Relaxed structures: InCuO

In InCuO, every Cu atom was replaced by Li or Ag. Each began in the structure of InCuO, and the atoms and the lattice relaxed within its symmetry.

InCuO (Cmme), unstable to distortion according to a learned potential, relaxed in PBEsol:
{"group": "Cmme", "cell": {"a": 5.92, "b": 8.451, "c": 4.106}, "sites": [["Cu", "4e", 0.25, 0.25, 0], ["In", "4d", 0, 0, 0.5], ["O", "4g", 0, 0.25, 0.7458]]}

InAgO (Cmme), unstable to distortion according to a learned potential, relaxed in PBEsol:
{"group": "Cmme", "cell": {"a": 6.761, "b": 8.662, "c": 3.683}, "sites": [["Ag", "4e", 0.25, 0.25, 0], ["In", "4d", 0, 0, 0.5], ["O", "4g", 0, 0.25, 0.66]]}
